Crystal record: InGa3As2Sb2 (Pm)

The starting structure is that of GaAs (P6_3mc), with 1/2 of the As replaced by Sb and 1/4 of the Ga replaced by In in one ordered arrangement.

VASP relaxed the cell in PBEsol, with PBE PAW potentials (Ga_d, As, In_d, Sb), a 450 eV cutoff, Gaussian smearing of 0.02 eV. A copy was also relaxed with the machine-learned potential PET-OMAD-S.

Computing times, on virtual CPUs of a shared server
Method | k-points | One run
PBEsol (VASP) | 4×6×3 | 2.8 min on 1 CPU
r2SCAN (VASP) | 4×6×3 | 4.2 min on 2 CPUs
PET-OMAD-S | n/a | under 1 s on 1 CPU
One run is the wall time to compute the 8-atom cell from scratch, at fixed geometry with those k-points, plus any analysis of its bands, orbitals and charges, which differs between methods.

The crystal is monoclinic (Pm). Its primitive cell in POSCAR format:
InGa3As2Sb2
1.0
6.9463 0 0.0087
0 4.232 0
0.0091 0 7.3252
Ga As In Sb
3 2 1 2
Direct
0.4899 0 0.8522
0.987 0 0.1536
0.5123 0.5 0.3155
0.1348 0 0.852
0.6295 0 0.1636
0.0116 0.5 0.6789
0.6091 0.5 0.6684
0.1298 0.5 0.3157

In has 2 As at 2.61 and 2 Sb at 2.78 to 2.80 Å; Ga has 2 As at 2.43 to 2.52 and 2 Sb at 2.62 to 2.67 Å.

Property | PBEsol | PET-OMAD-S
Formation energy (eV/atom) | −0.159 | −0.173
Volume per atom (Å³) | 26.92 | 26.90
Bulk modulus (GPa) | n/a | 53

It has no band gap in PBEsol.

At 0 K, PET-OMAD-S finds no imaginary vibration in a supercell of 32 atoms.